Relaxed structures: GaAl5As6

Biaxial strain was applied to GaAl5As6 in the (001) plane. Positive strain is tensile. The atoms and the rest of the lattice relaxed, so that the only stress is the imposed one.

GaAl5As6 (Pmm2), -1.2% biaxial strain in the (001) plane, relaxed in PBEsol (VASP):
{"group": "Pmm2", "cell": {"a": 3.971, "b": 11.912, "c": 5.735}, "sites": [["Al", "1c", 0.5, 0, 0.4999], ["Al", "2g", 0, 0.1669, 0.9998], ["Al", "2h", 0.5, 0.3336, 0.5001], ["As", "1a", 0, 0, 0.2499], ["As", "1d", 0.5, 0.5, 0.7509], ["As", "2g", 0, 0.3336, 0.25], ["As", "2h", 0.5, 0.1667, 0.7497], ["Ga", "1b", 0, 0.5, 0.0003]]}

GaAl5As6 (Pmm2), -1.2% biaxial strain in the (001) plane, relaxed in LDA (GPAW):
{"group": "Pmm2", "cell": {"a": 3.941, "b": 11.822, "c": 5.692}, "sites": [["Al", "1c", 0.5, 0, 0.4998], ["Al", "2g", 0, 0.1667, 0.9997], ["Al", "2h", 0.5, 0.3334, 0.5001], ["As", "1a", 0, 0, 0.2499], ["As", "1d", 0.5, 0.5, 0.7497], ["As", "2g", 0, 0.3331, 0.2505], ["As", "2h", 0.5, 0.1666, 0.7498], ["Ga", "1b", 0, 0.5, 0.0005]]}

GaAl5As6 (Pmm2), +1.2% biaxial strain in the (001) plane, relaxed in PBEsol (VASP):
{"group": "Pmm2", "cell": {"a": 4.067, "b": 12.202, "c": 5.599}, "sites": [["Al", "1c", 0.5, 0, 0.4998], ["Al", "2g", 0, 0.1669, 0.9999], ["Al", "2h", 0.5, 0.3336, 0.5001], ["As", "1a", 0, 0, 0.2498], ["As", "1d", 0.5, 0.5, 0.7502], ["As", "2g", 0, 0.3337, 0.2504], ["As", "2h", 0.5, 0.1667, 0.7497], ["Ga", "1b", 0, 0.5, 0.0001]]}

GaAl5As6 (Pmm2), +1.2% biaxial strain in the (001) plane, relaxed in LDA (GPAW):
{"group": "Pmm2", "cell": {"a": 4.037, "b": 12.11, "c": 5.556}, "sites": [["Al", "1c", 0.5, 0, 0.4998], ["Al", "2g", 0, 0.1668, 0.9998], ["Al", "2h", 0.5, 0.3334, 0.5001], ["As", "1a", 0, 0, 0.2498], ["As", "1d", 0.5, 0.5, 0.7491], ["As", "2g", 0, 0.3332, 0.2508], ["As", "2h", 0.5, 0.1666, 0.7498], ["Ga", "1b", 0, 0.5, 0.0003]]}

GaAl5As6 (Pmm2), +2.4% biaxial strain in the (001) plane, relaxed in PBEsol (VASP):
{"group": "Pmm2", "cell": {"a": 4.116, "b": 12.346, "c": 5.528}, "sites": [["Al", "1c", 0.5, 0, 0.4998], ["Al", "2g", 0, 0.167, 0.9999], ["Al", "2h", 0.5, 0.3335, 0.5001], ["As", "1a", 0, 0, 0.2498], ["As", "1d", 0.5, 0.5, 0.7498], ["As", "2g", 0, 0.3337, 0.2506], ["As", "2h", 0.5, 0.1667, 0.7497], ["Ga", "1b", 0, 0.5, 0]]}

GaAl5As6 (Pmm2), +2.4% biaxial strain in the (001) plane, relaxed in LDA (GPAW):
{"group": "Pmm2", "cell": {"a": 4.085, "b": 12.253, "c": 5.484}, "sites": [["Al", "1c", 0.5, 0, 0.4998], ["Al", "2g", 0, 0.1669, 0.9998], ["Al", "2h", 0.5, 0.3334, 0.5001], ["As", "1a", 0, 0, 0.2498], ["As", "1d", 0.5, 0.5, 0.7487], ["As", "2g", 0, 0.3333, 0.251], ["As", "2h", 0.5, 0.1666, 0.7498], ["Ga", "1b", 0, 0.5, 0.0002]]}

GaAl5As6 (Pmm2), +2.4% biaxial strain in the (001) plane, other dimensions held, relaxed in PBEsol (VASP):
{"group": "Pmm2", "cell": {"a": 4.116, "b": 12.346, "c": 5.668}, "sites": [["Al", "1c", 0.5, 0, 0.4998], ["Al", "2g", 0, 0.1669, 0.9998], ["Al", "2h", 0.5, 0.3335, 0.5001], ["As", "1a", 0, 0, 0.2498], ["As", "1d", 0.5, 0.5, 0.75], ["As", "2g", 0, 0.3336, 0.2504], ["As", "2h", 0.5, 0.1667, 0.7497], ["Ga", "1b", 0, 0.5, 0.0002]]}

GaAl5As6 (Pmm2), +2.4% biaxial strain in the (001) plane, other dimensions held, relaxed in LDA (GPAW):
{"group": "Pmm2", "cell": {"a": 4.085, "b": 12.253, "c": 5.625}, "sites": [["Al", "1c", 0.5, 0, 0.4998], ["Al", "2g", 0, 0.1668, 0.9998], ["Al", "2h", 0.5, 0.3334, 0.5001], ["As", "1a", 0, 0, 0.2499], ["As", "1d", 0.5, 0.5, 0.7492], ["As", "2g", 0, 0.3332, 0.2508], ["As", "2h", 0.5, 0.1666, 0.7498], ["Ga", "1b", 0, 0.5, 0.0003]]}
